Relaxed structures: InLiO

In InLiO, every O atom was replaced by S or Se. Each began in the structure of InLiO, and the atoms and the lattice relaxed within its symmetry.

InLiS (P4/mmm), unstable to distortion according to a learned potential, relaxed in PBEsol (VASP):
{"group": "P4/mmm", "cell": {"a": 3.494, "c": 5.197}, "sites": [["In", "1b", 0, 0, 0.5], ["Li", "1c", 0.5, 0.5, 0], ["S", "1a", 0, 0, 0]]}

InLiSe (P4/mmm), unstable to distortion according to a learned potential, relaxed in PBEsol (VASP):
{"group": "P4/mmm", "cell": {"a": 3.681, "c": 5.42}, "sites": [["In", "1b", 0, 0, 0.5], ["Li", "1c", 0.5, 0.5, 0], ["Se", "1a", 0, 0, 0]]}
